FeVOF5 (P31)

The starting structure is that of V2OF5 (P31), with the V on one of its sites replaced by Fe.

Method
VASP relaxed the atoms and the lattice in PBE+U, with PBE PAW potentials (O, F, V_pv, Fe_pv), a 520 eV cutoff, Gaussian smearing of 0.05 eV, U = 3.25 eV on V d, U = 5.3 eV on Fe d and 5×5×2 k-points along the computed cell's own vectors. r2SCAN was run once at that geometry, with no U, from the same starting spins. The spins are collinear and spin–orbit coupling is left out, so no moment has an orbital part. An atom's moment is the part within a sphere round it, so the atoms' moments needn't add up to the cell's. In a test, such moments on V to Ni lay typically 0.2 to 0.4 μB from measured ordered moments. In a test, a search of spin orders like the one below ended with antiparallel spins for three in four known antiferromagnets, and with parallel ones for seven in eight ferromagnets.

Computing times, on virtual CPUs of a shared server
Method | k-points | Work | Runs | Total CPU time
PBE+U (VASP) | 5×5×2 | 1 cell of 24 atoms, relaxed | 6 | 5.3 h
r2SCAN (VASP) | 5×5×2 | 1 cell of 24 atoms, fixed geometry | 1 | 3.6 h
A total includes any relaxation, mostly from another method's geometry, and further runs for band edges, spin states, other properties or references, whose cells and meshes can differ.

The PBE+U formation energy is against the pure elements, each relaxed by the same method but with no U on V or Fe. It includes the fitted corrections of Wang et al. (2021) that the Materials Project uses: −0.687 eV for each O, −0.462 eV for each F, −1.700 eV for each V and −2.256 eV for each Fe. In a test on known compounds, such values lay typically 0.05 eV per atom from measured enthalpies, and over 0.18 in one case of ten. It doesn't show whether the crystal is stable against other compounds.

Results
Property | Method and value
Net spin moment of the 24-atom cell | PBE+U gives 6.00 μB, r2SCAN gives 6.01 μB
Formation energy | PBE+U gives −2.770 eV/atom
Volume | PBE+U gives 13.68 Å³ per atom

In PBE+U the state given has antiparallel spins that don't cancel, and a gap at the computed k-points. Its spins started with sizes of 3 μB on V and 5 μB on Fe. The crystal was first relaxed from a start with parallel spins, and two other patterns of signs were then tried at that geometry. The lower lay 5 meV per atom of Fe or V below the first state, so it was relaxed in its turn and is the one given. The first had parallel spins, with a net moment of 18.00 μB for this cell. So small a difference leaves the true order open. The relaxation kept the symmetry of the atoms and their starting spins. Any distortions of under 0.02 Å were then averaged out.

Structure
The crystal is trigonal (P31). Its 24-atom cell in JSON:
{"lattice_angstrom": [[5.3149, 0.0, 0.0], [-2.6574, 4.6028, 0.0], [0.0, 0.0, 13.4224]], "species": ["O", "O", "O", "F", "F", "F", "F", "F", "F", "F", "F", "F", "F", "F", "F", "F", "F", "F", "V", "V", "V", "Fe", "Fe", "Fe"], "fractional": [[0.5483, 0.2367, 0.7507], [0.6884, 0.4517, 0.4174], [0.7633, 0.3116, 0.0841], [0.4228, 0.0877, 0.2499], [0.6649, 0.5772, 0.9165], [0.9123, 0.3351, 0.5832], [0.4065, 0.6615, 0.7501], [0.981, 0.0848, 0.7554], [0.1038, 0.019, 0.4221], [0.3385, 0.7449, 0.0834], [0.2551, 0.5935, 0.4168], [0.9152, 0.8962, 0.0887], [0.2422, 0.0042, 0.9211], [0.3241, 0.8991, 0.5798], [0.9958, 0.238, 0.2544], [0.575, 0.6759, 0.2465], [0.1009, 0.425, 0.9131], [0.762, 0.7578, 0.5877], [0.3486, 0.3216, 0.8261], [0.6784, 0.027, 0.1595], [0.973, 0.6514, 0.4928], [0.6536, 0.0011, 0.6668], [0.9989, 0.6525, 0.0001], [0.3475, 0.3464, 0.3334]]}

Spin moments in μB, in the same order of atoms:
PBE+U: −0.05 0.05 −0.05 −0.06 0.07 0.06 0.07 0.07 −0.07 0.07 −0.07 0.07 0.07 0.08 −0.05 −0.08 0.07 0.05 1.16 1.12 −1.12 4.42 4.42 −4.42
r2SCAN: −0.05 0.06 −0.06 −0.07 0.10 0.07 0.09 0.09 −0.09 0.09 −0.09 0.09 0.09 0.10 −0.06 −0.10 0.10 0.06 1.17 1.09 −1.08 4.25 4.27 −4.25